Orthorhombic Rh3Co4Pt from first principles

This crystal was built from Rh3Co4Ni (Pmm2; itself made from Co by substitution) by replacing Ni by Pt.

How was it computed?
We optimised the atoms and lattice with plane-wave r2SCAN in VASP, keeping the symmetry. For comparison we relaxed it with PBEsol (VASP) and the machine-learned potential SevenNet-0.

Computing times, on virtual CPUs of a shared Intel Xeon server
Method | k-points | One run
r2SCAN (VASP) | 14×9×4 | not given
r2SCAN (GPAW) | 14×9×4 | 17 min on 8 CPUs
PBEsol (VASP) | 14×9×4 | not given
mBEEF (VASP) | 14×9×4 | not given
SevenNet-0 | n/a | under 1 s on 1 CPU
PBEsol+DMFT (w2dynamics) | 14×8×4 | not given
One run is the wall time to compute the 8-atom cell from scratch, at fixed geometry with those k-points, plus any analysis of its bands, orbitals and charges, which differs between methods. DMFT's k-points and times are for primitive cells, which can have fewer atoms, and one run covers its bands and all the iterations of its loop.

r2SCAN tends to overstate a metal's moments. The density of states is a broadened average over interpolated bands, and can be 20% or more from the value at the Fermi level itself. The spins were started parallel, and another order may lie lower.

Where are the atoms?
data_Rh3Co4Pt
_symmetry_space_group_name_H-M 'Pmm2'
_symmetry_Int_Tables_number 25
_cell_length_a 2.664
_cell_length_b 4.229
_cell_length_c 9.068
_cell_angle_alpha 90
_cell_angle_beta 90
_cell_angle_gamma 90
loop_
_atom_site_label
_atom_site_fract_x
_atom_site_fract_y
_atom_site_fract_z
Co1 0 0.5 0.8407
Co2 0 0 0.6743
Co3 0.5 0.5 0.0797
Co4 0 0 0.161
Pt1 0.5 0.5 0.5959
Rh1 0.5 0 0.9173
Rh2 0 0.5 0.319
Rh3 0.5 0 0.4122

What does the calculation predict?
Formation energy (eV/atom): r2SCAN gives −0.025, PBEsol gives 0.036, SevenNet-0 gives 0.017
Spin moment per atom (μB): r2SCAN gives 1.36, PBEsol gives 1.11
Volume per atom (Å³): r2SCAN gives 12.77, PBEsol gives 12.38, SevenNet-0 gives 12.90
Bulk modulus (GPa): SevenNet-0 gives 216
Density of states at E_F (states/eV per atom): r2SCAN gives 0.86, PBEsol gives 1.19

It has no band gap in r2SCAN, and the states at the Fermi level are mainly Co d and Rh d. Dynamical mean-field theory (PBEsol+DMFT in w2dynamics; U = 7.3 eV and J = 0.88 eV on Co d; U = 4.5 eV and J = 0.67 eV on Rh d) describes the paramagnet at 600 K. Such results depend on U and J. The paramagnet is a metal whose quasiparticles are damped, so its mass enhancement is rough. It has a mass enhancement of 2.3 and unscreened d moments of up to 1.1 μB.

What is known of its stability?
At 0 K, SevenNet-0 finds no imaginary vibration in a supercell of 64 atoms.